Y2OsPt3Si4 (P-4m2)

This crystal was modelled from Y2FePt3Si4 (P-4m2) by replacing Fe by Os.

How was it computed?
r2SCAN: meta-GGA DFT (our DFT code), gave the structure
HSE06: hybrid DFT (our DFT code), relaxed for itself
PBEsol: plane-wave DFT (our DFT code), relaxed for itself
SevenNet-l3i5: machine-learned potential, relaxed for itself

Computing times, on virtual CPUs of a shared AMD EPYC server
Method | k-points | One run
r2SCAN (our DFT code) | 9×9×4 | 84 s on 1 CPU
PBEsol (our DFT code) | 9×9×4 | 64 s on 1 CPU
v2-sregTM (VASP) | 9×9×4 | not given
r2SCAN+rVV10 (our DFT code) | 9×9×4 | 56 s on 1 CPU
HSE06 (our DFT code) | 9×9×4 | 58 s on 8 CPUs
SevenNet-l3i5 | n/a | under 1 s on 1 CPU
One run is the wall time to compute the 10-atom cell from scratch, at fixed geometry with those k-points, plus any analysis of its bands, orbitals and charges, which differs between methods.

HSE06 tends to make a metal's bands too wide and its moments too large, so a GGA is often nearer to measurement. The density of states is a broadened average over interpolated bands, and can be 20% or more from the value at the Fermi level itself.

Where are the atoms?
The crystal is tetragonal (P-4m2). Its primitive cell in extended XYZ format, in Å:
10
Lattice="4.1269 0 0 0 4.1269 0 0 0 9.9241" pbc="T T T"
Si 2.063 2.063 4.962
Si 0 0 4.962
Si 0 2.063 8.634
Si 2.063 0 1.29
Os 0 0 0
Y 0 2.063 2.51
Y 2.063 0 7.414
Pt 2.063 2.063 0
Pt 0 2.063 6.226
Pt 2.063 0 3.698

What does the calculation predict?
Property | r2SCAN | HSE06 | PBEsol | SevenNet-l3i5
Formation energy (eV/atom) | −1.115 | −1.183 | −1.083 | −1.024
Volume per atom (Å³) | 16.90 | 16.77 | 16.66 | 17.21
Bulk modulus (GPa) | 180 | 182 | 182 | 168
Density of states at E_F (states/eV per atom) | 0.29 | 0.24 | 0.32 | n/a
Shear modulus (GPa) | 80 | 83 | 77 | 43
Debye temperature from elasticity (K) | 358 | 365 | 350 | 266
Highest phonon at Γ (cm⁻¹) | n/a | 451 | 453 | 408

It has no band gap in r2SCAN. It has none in HSE06 either.

What is known of its stability?
At 0 K, PBEsol finds no imaginary vibration at the zone centre.